Computed properties of Ga2TaNbN4 (P3m1)

This crystal was built from Sc2TaNbN4 (P-6m2; itself made from ScTaN2 by substitution) by replacing Sc by Ga, then rearranging the Ga and Ta atoms into a pattern of space group P3m1.

How was it computed?
Structure relaxed by PBE in the program VASP. Relaxed separately: the machine-learned potential MACE-MPA-0.

Computing times, on virtual CPUs of a shared server
Method | k-points | One run
PBE (VASP) | 12×12×2 | 3.7 min on 6 CPUs
LAK (VASP) | 12×12×2 | 27 min on 8 CPUs
MACE-MPA-0 | n/a | 1 s on 1 CPU
One run is the wall time to compute the 16-atom cell from scratch, at fixed geometry with those k-points, plus any analysis of its bands, orbitals and charges, which differs between methods.

A machine-learned potential finds that this structure, once disturbed, distorts and gains at least 49 meV per atom. The density of states is a broadened average over interpolated bands, and can be 20% or more from the value at the Fermi level itself.

What does the calculation predict?
Property | PBE | MACE-MPA-0
Formation energy (eV/atom) | −0.456 | −0.495
Volume per atom (Å³) | 10.34 | 10.36
Density of states within 0.4 eV of E_F (states/eV per atom) | 0.18 | n/a

It has no band gap in PBE.

What is known of its stability?
At 0 K, MACE-MPA-0 finds it unstable, with imaginary vibration at the zone centre (down to 239i cm⁻¹). In PBE another ordering, of space group P-6m2, lies 72 meV/atom lower.

Where are the atoms?
The crystal is trigonal, P3m1 (No. 156), with a = 2.992 Å, c = 21.342 Å. Its sites are N 1c (2/3, 1/3, 0.4349), 1c (2/3, 1/3, 0.9417), 1b (1/3, 2/3, 0.3190), 1b (1/3, 2/3, 0.8069), 1b (1/3, 2/3, 0.1870), 1b (1/3, 2/3, 0.6776), 1c (2/3, 1/3, 0.0713), 1c (2/3, 1/3, 0.5616); Ga 1a (0, 0, 0.1309), 1a (0, 0, 0.6172), 1a (0, 0, 0.3786), 1b (1/3, 2/3, 0.4978); Ta 1a (0, 0, 0.8737), 1b (1/3, 2/3, 0.0048); Nb 1c (2/3, 1/3, 0.2539), 1c (2/3, 1/3, 0.7429).